Relaxed structures: Ni7Al3

One point defect at a time was put into Ni7Al3: Al vacancy (next to 2 Al and 10 Ni); Al-on-Ni antisite (site 2 of 4). The perfect cell has 30 atoms. Its lattice was held, and the atoms relaxed.

Ni7Al3 (C2/m), relaxed in PBEsol:
{"group": "C2/m", "cell": {"a": 12.766, "b": 3.625, "c": 4.959, "beta": 105.28}, "sites": [["Al", "2c", 0, 0, 0.5], ["Al", "4i", 0.1941, 0, 0.1222], ["Ni", "2a", 0, 0, 0], ["Ni", "4i", 0.0981, 0.5, 0.3164], ["Ni", "4i", 0.1039, 0.5, 0.8195], ["Ni", "4i", 0.2024, 0, 0.6153]]}

Ni7Al3 (C2/m), relaxed in r2SCAN+rVV10:
{"group": "C2/m", "cell": {"a": 12.749, "b": 3.63, "c": 4.946, "beta": 105.64}, "sites": [["Al", "2c", 0, 0, 0.5], ["Al", "4i", 0.1945, 0, 0.1215], ["Ni", "2a", 0, 0, 0], ["Ni", "4i", 0.098, 0.5, 0.3167], ["Ni", "4i", 0.104, 0.5, 0.8201], ["Ni", "4i", 0.2026, 0, 0.6153]]}

A neutral Al vacancy (next to 2 Al and 10 Ni) in Ni7Al3 (C2/m), 30-atom cell, relaxed in r2SCAN:
29
Lattice="-1.3416 -3.6406 4.774 6.3908 -1.8203 0.0062 -1.3416 7.2811 4.774" pbc="T T T"
Ni 0.077 0.001 0.039
Ni 0.836 1.822 1.516
Ni 3.246 -1.715 1.78
Al 5.709 -1.832 2.415
Al -0.667 3.648 2.428
Ni 1.771 -0.008 2.838
Ni 1.781 3.659 2.945
Ni 4.19 -3.622 3.259
Ni 4.209 -0.006 3.285
Ni 0.224 -1.853 3.934
Ni 0.241 1.821 3.926
Ni 0.25 5.5 3.952
Al 2.697 -1.858 4.183
Al 2.734 1.804 4.168
Ni -1.347 -0.001 4.795
Ni -1.339 3.64 4.804
Al 0.992 -0.026 5.329
Al 0.999 3.666 5.359
Ni 3.478 3.647 5.638
Ni 3.505 -3.629 5.678
Ni 3.472 -0.02 5.652
Ni -0.519 1.813 6.295
Ni -0.519 5.463 6.295
Ni 1.907 -1.916 6.551
Ni 1.936 1.811 6.591
Al 4.358 1.825 7.184
Ni 0.397 3.629 7.687
Ni 2.882 -0.01 8.04
Al 1.418 1.871 8.994

A neutral Al vacancy (next to 2 Al and 10 Ni) in Ni7Al3 (C2/m), 30-atom cell, relaxed in PBEsol:
29
Lattice="-1.3259 -3.6252 4.7788 6.3829 -1.8126 0.0249 -1.3259 7.2505 4.7788" pbc="T T T"
Ni 0.079 0.003 0.038
Ni 0.846 1.811 1.519
Ni 3.247 -1.71 1.799
Al 5.71 -1.826 2.435
Al -0.658 3.633 2.429
Ni 1.778 -0.01 2.845
Ni 1.787 3.646 2.956
Ni 4.195 -3.608 3.281
Ni 4.21 -0.01 3.307
Ni 0.236 -1.845 3.938
Ni 0.249 1.811 3.926
Ni 0.259 5.48 3.954
Al 2.703 -1.86 4.207
Al 2.746 1.796 4.183
Ni -1.332 -0.003 4.797
Ni -1.325 3.625 4.804
Al 1.001 -0.025 5.347
Al 1.007 3.649 5.369
Ni 3.526 -3.616 5.709
Ni 3.484 -0.02 5.677
Ni 3.489 3.635 5.661
Ni -0.499 1.805 6.3
Ni -0.498 5.443 6.297
Ni 1.926 -1.909 6.573
Ni 1.955 1.806 6.615
Al 4.376 1.82 7.207
Ni 0.419 3.615 7.692
Ni 2.9 -0.006 8.066
Al 1.438 1.873 9.02

A neutral Al vacancy (next to 2 Al and 10 Ni) in Ni7Al3 (C2/m), 30-atom cell, relaxed in r2SCAN+rVV10:
29
Lattice="-1.338 -3.6305 4.7612 6.3746 -1.8152 0.0063 -1.338 7.2609 4.7612" pbc="T T T"
Ni 0.08 0.001 0.041
Ni 0.833 1.817 1.511
Ni 3.236 -1.708 1.773
Al 5.693 -1.827 2.41
Al -0.666 3.639 2.422
Ni 1.765 -0.008 2.825
Ni 1.776 3.649 2.936
Ni 4.181 -3.612 3.25
Ni 4.198 -0.006 3.277
Ni 0.224 -1.851 3.926
Ni 0.239 1.816 3.914
Ni 0.251 5.488 3.945
Al 2.69 -1.852 4.171
Al 2.727 1.798 4.157
Ni -1.343 -0.001 4.783
Ni -1.335 3.63 4.791
Al 0.991 -0.026 5.313
Al 0.998 3.655 5.345
Ni 3.465 -0.02 5.638
Ni 3.47 3.637 5.623
Ni 3.495 -3.618 5.662
Ni -0.518 1.808 6.279
Ni -0.517 5.447 6.278
Ni 1.9 -1.913 6.53
Ni 1.932 1.806 6.574
Al 4.347 1.82 7.165
Ni 0.396 3.619 7.668
Ni 2.876 -0.011 8.019
Al 1.416 1.866 8.97

A neutral Al-on-Ni antisite (site 2 of 4) in Ni7Al3 (C2/m), 30-atom cell, relaxed in r2SCAN:
30
Lattice="-1.3416 -3.6406 4.774 6.3908 -1.8203 0.0062 -1.3416 7.2811 4.774" pbc="T T T"
Ni 0.813 1.761 1.471
Ni 3.216 -1.78 1.818
Al 5.571 -1.8 2.373
Al -0.676 3.593 2.403
Al 1.755 0.003 2.832
Ni 1.735 3.592 2.979
Ni 4.226 -3.626 3.286
Ni 4.186 -0.009 3.347
Ni 0.276 -1.711 3.89
Ni 0.286 1.729 3.932
Ni 0.215 5.443 3.884
Al 2.806 -1.868 4.263
Al 2.787 1.867 4.284
Ni -1.293 -0.004 4.808
Ni -1.315 3.627 4.788
Al 0.992 -3.622 5.157
Al 0.979 3.645 5.345
Al 1.022 -0.021 5.49
Ni 3.458 3.677 5.646
Ni 3.466 -3.665 5.66
Ni 3.505 -0.007 5.688
Ni -0.562 5.529 6.229
Ni -0.49 1.811 6.288
Ni 1.941 -1.879 6.638
Ni 1.971 1.844 6.626
Al -1.996 3.667 7.169
Ni 0.424 3.683 7.66
Ni 2.876 -0.011 8.053
Al 1.359 1.821 8.933
Ni 3.679 1.834 9.529

A neutral Al-on-Ni antisite (site 2 of 4) in Ni7Al3 (C2/m), 30-atom cell, relaxed in PBEsol:
30
Lattice="-1.3259 -3.6252 4.7788 6.3829 -1.8126 0.0249 -1.3259 7.2505 4.7788" pbc="T T T"
Ni 0.816 1.755 1.474
Ni 3.22 -1.773 1.836
Al 5.572 -1.793 2.393
Al -0.667 3.581 2.403
Al 1.762 0.004 2.842
Ni 1.739 3.578 2.99
Ni 4.23 -3.613 3.306
Ni 4.191 -0.007 3.367
Ni 0.285 -1.706 3.894
Ni 0.294 1.724 3.936
Ni 0.225 5.42 3.889
Al 2.818 -1.862 4.278
Al 2.799 1.862 4.299
Ni -1.28 -0.004 4.81
Ni -1.299 3.612 4.791
Al 1.003 -3.609 5.172
Al 0.989 3.631 5.362
Al 1.027 -0.021 5.505
Ni 3.48 -3.65 5.684
Ni 3.515 -0.007 5.709
Ni 3.473 3.662 5.671
Ni -0.541 5.503 6.237
Ni -0.473 1.804 6.296
Ni 1.988 1.836 6.643
Ni 1.961 -1.87 6.658
Al -1.973 3.65 7.174
Ni 0.444 3.667 7.677
Ni 2.896 -0.01 8.076
Al 1.39 1.813 8.952
Ni 3.705 1.826 9.557

A neutral Al-on-Ni antisite (site 2 of 4) in Ni7Al3 (C2/m), 30-atom cell, relaxed in r2SCAN+rVV10:
30
Lattice="-1.338 -3.6305 4.7612 6.3746 -1.8152 0.0063 -1.338 7.2609 4.7612" pbc="T T T"
Ni 0.811 1.757 1.466
Ni 3.209 -1.776 1.814
Al 5.559 -1.795 2.367
Al -0.674 3.584 2.396
Al 1.751 0.003 2.825
Ni 1.731 3.583 2.969
Ni 4.215 -3.616 3.278
Ni 4.177 -0.009 3.338
Ni 0.273 -1.708 3.879
Ni 0.283 1.726 3.92
Ni 0.214 5.428 3.872
Al 2.798 -1.862 4.252
Al 2.778 1.861 4.273
Ni -1.29 -0.003 4.795
Ni -1.312 3.617 4.776
Al 0.99 -3.612 5.144
Al 0.978 3.634 5.33
Al 1.02 -0.021 5.472
Ni 3.458 -3.654 5.646
Ni 3.45 3.667 5.632
Ni 3.497 -0.007 5.674
Ni -0.56 5.513 6.211
Ni -0.489 1.806 6.271
Ni 1.937 -1.873 6.622
Ni 1.965 1.839 6.609
Al -1.991 3.657 7.15
Ni 0.423 3.673 7.639
Ni 2.869 -0.011 8.032
Al 1.355 1.816 8.911
Ni 3.67 1.829 9.503
